Co4Hf3Ga (Im-3m)

Co4Hf3Ga was modelled from CoGa (Pm-3m) by replacing 75% of the Ga by Hf in an ordered pattern.

The DFT code relaxed the cell in r2SCAN, with the DFT code's soft PAW datasets, plane waves to 500 eV, Gaussian smearing of 0.1 eV. A copy was also relaxed with the hybrid HSE06 and PBEsol.

Computing times, on virtual CPUs of a shared AMD EPYC server
Method | k-points | One run
r2SCAN | 10×10×10 | 92 s on 1 CPU
PBEsol | 10×10×10 | 60 s on 1 CPU
HSE12 | 8×8×8 | 62 s on 16 CPUs
HSE06 | 8×8×8 | 48 s on 16 CPUs
PBEsol+DMFT (w2dynamics) | 12×12×12 | not given
One run is the wall time to compute the 8-atom cell from scratch, at fixed geometry with those k-points, plus any analysis of its bands, orbitals and charges, which differs between methods. DMFT's k-points and times are for primitive cells, which can have fewer atoms, and one run covers its bands and all the iterations of its loop.

r2SCAN tends to overstate a metal's moments. HSE06 tends to make a metal's bands too wide and its moments too large, so a GGA is often nearer to measurement. The spins were started parallel, and another order may lie lower.

Property | r2SCAN | HSE06 | PBEsol
Formation energy (eV/atom) | −0.355 | −0.435 | −0.377
Spin moment per atom (μB) | 0.38 | 0.39 | 0.21
Volume per atom (Å³) | 14.81 | 15.38 | 14.19
Bulk modulus (GPa) | n/a | n/a | 172

It has no band gap in r2SCAN, and the states at the Fermi level are mainly Hf d and Co d. It has none in HSE12 or HSE06 either. Dynamical mean-field theory (PBEsol+DMFT in w2dynamics; U = 7.3 eV and J = 0.88 eV on Co d) describes the paramagnet at 600 K. Such results depend on U and J. The paramagnet is a Fermi liquid. It has a mass enhancement of 1.6 and no large unscreened d moment.

At 0 K, r2SCAN finds no imaginary vibration at the zone centre. Its r2SCAN energy of mixing from CoGa and CoHf in the Pm-3m structure is +10 meV/atom.

The crystal is cubic (Im-3m). Its primitive cell in JSON:
{"lattice_angstrom": [[3.0938, 3.0938, 3.0938], [-3.0938, 3.0938, -3.0938], [-3.0938, -3.0938, 3.0938]], "species": ["Co", "Co", "Co", "Co", "Hf", "Hf", "Hf", "Ga"], "fractional": [[0.0, 0.0, 0.0], [0.0, 0.5, 0.5], [0.5, 0.0, 0.5], [0.5, 0.5, 0.0], [0.5, 0.0, 0.0], [0.5, 0.5, 0.5], [0.0, 0.0, 0.5], [0.0, 0.5, 0.0]]}